Relaxed structures: Hf8N5

One point defect at a time was put into Hf8N5: N vacancy (site 1 of 4); Hf vacancy (site 2 of 4); O interstitial. The perfect cell has 26 atoms. Its lattice was held, and the atoms relaxed.

Hf8N5 (P-4m2), relaxed in PBEsol (Quantum ESPRESSO):
{"group": "P-4m2", "cell": {"a": 4.472, "c": 9.087}, "sites": [["Hf", "2e", 0, 0, 0.2555], ["Hf", "2f", 0.5, 0.5, 0.2446], ["Hf", "2g", 0, 0.5, 0.511], ["Hf", "2g", 0, 0.5, 0.9887], ["N", "1a", 0, 0, 0], ["N", "1b", 0.5, 0.5, 0], ["N", "1d", 0, 0, 0.5], ["N", "2g", 0, 0.5, 0.7528]]}

A neutral N vacancy (site 1 of 4) in Hf8N5 (P-4m2), 26-atom cell, relaxed in r2SCAN (VASP):
{"group": "I-42m", "cell": {"a": 6.343, "c": 18.279}, "sites": [["Hf", "4e", 0, 0, 0.1266], ["Hf", "4e", 0, 0, 0.378], ["Hf", "8h", 0, 0.5, 0.1268], ["Hf", "8i", 0.2436, 0.2436, 0.255], ["Hf", "8i", 0.2482, 0.2482, 0.4953], ["N", "2b", 0, 0, 0.5], ["N", "4c", 0, 0.5, 0], ["N", "4d", 0, 0.5, 0.25], ["N", "8i", 0.2496, 0.2496, 0.3765]]}

A neutral N vacancy (site 1 of 4) in Hf8N5 (P-4m2), 26-atom cell, relaxed in PBEsol (Quantum ESPRESSO):
{"group": "I-42m", "cell": {"a": 6.324, "c": 18.175}, "sites": [["Hf", "4e", 0, 0, 0.1265], ["Hf", "4e", 0, 0, 0.3781], ["Hf", "8h", 0, 0.5, 0.1268], ["Hf", "8i", 0.244, 0.244, 0.2552], ["Hf", "8i", 0.2479, 0.2479, 0.4952], ["N", "2b", 0, 0, 0.5], ["N", "4c", 0, 0.5, 0], ["N", "4d", 0, 0.5, 0.25], ["N", "8i", 0.2496, 0.2496, 0.3763]]}

A neutral Hf vacancy (site 2 of 4) in Hf8N5 (P-4m2), 26-atom cell, relaxed in r2SCAN (VASP):
25
Lattice="-4.4851 4.4851 0 -4.4851 -4.4851 0 4.4851 0 9.1393" pbc="T T T"
N -4.485 0 0.043
N 0 0 0.043
N -2.243 2.243 0.022
Hf -4.447 -2.243 0.15
Hf -4.524 2.243 0.15
N -4.487 -2.243 2.257
Hf -4.485 0 2.343
Hf 0 0 2.343
N -4.483 2.243 2.257
Hf -2.243 2.243 2.259
Hf -4.376 -2.243 4.423
Hf -0.109 -2.243 4.423
N -4.485 0 4.534
N 0 0 4.534
Hf -2.243 0.124 4.694
Hf -2.243 4.361 4.694
Hf -4.485 0 6.776
Hf 0 0 6.776
Hf -2.243 -2.243 6.896
N -2.243 0.002 6.918
N 2.243 -0.002 6.918
Hf -2.243 2.243 6.862
Hf -2.243 0.025 9.041
Hf 2.243 -0.025 9.041
N -2.243 2.243 9.039

A neutral Hf vacancy (site 2 of 4) in Hf8N5 (P-4m2), 26-atom cell, relaxed in PBEsol (Quantum ESPRESSO):
25
Lattice="-4.4718 4.4718 0 -4.4718 -4.4718 0 4.4718 0 9.0873" pbc="T T T"
N -4.472 0 0.032
N 0 0 0.032
N -2.236 2.236 0.026
Hf -4.436 -2.236 0.147
Hf -4.508 2.236 0.147
Hf -2.236 2.236 2.237
N -4.467 -2.236 2.253
Hf -4.472 0 2.32
Hf 0 0 2.32
N -4.477 2.236 2.253
Hf -4.363 -2.236 4.393
Hf -0.109 -2.236 4.393
N -4.472 0 4.517
N 0 0 4.517
Hf -2.236 0.108 4.664
Hf -2.236 4.363 4.664
Hf -4.472 0 6.752
Hf 0 0 6.752
Hf -2.236 2.236 6.831
Hf -2.236 -2.236 6.872
N -2.236 0.004 6.863
N 2.236 -0.004 6.863
Hf -2.236 0.03 8.989
Hf 2.236 -0.03 8.989
N -2.236 2.236 8.998

A neutral O interstitial in Hf8N5 (P-4m2), 26-atom cell, relaxed in r2SCAN (VASP):
{"group": "I-42m", "cell": {"a": 6.343, "c": 18.279}, "sites": [["Hf", "4e", 0, 0, 0.1263], ["Hf", "4e", 0, 0, 0.3725], ["Hf", "8h", 0, 0.5, 0.123], ["Hf", "8i", 0.2467, 0.2467, 0.5048], ["Hf", "8i", 0.2492, 0.2492, 0.7446], ["N", "4c", 0, 0.5, 0], ["N", "4d", 0, 0.5, 0.25], ["N", "4e", 0, 0, 0.2485], ["N", "8i", 0.2487, 0.2487, 0.1262], ["O", "2a", 0, 0, 0]]}

A neutral O interstitial in Hf8N5 (P-4m2), 26-atom cell, relaxed in PBEsol (Quantum ESPRESSO):
{"group": "I-42m", "cell": {"a": 6.324, "c": 18.175}, "sites": [["Hf", "4e", 0, 0, 0.1268], ["Hf", "4e", 0, 0, 0.372], ["Hf", "8h", 0, 0.5, 0.1234], ["Hf", "8i", 0.2479, 0.2479, 0.5051], ["Hf", "8i", 0.2492, 0.2492, 0.7444], ["N", "4c", 0, 0.5, 0], ["N", "4d", 0, 0.5, 0.25], ["N", "4e", 0, 0, 0.249], ["N", "8i", 0.2494, 0.2494, 0.1258], ["O", "2a", 0, 0, 0]]}
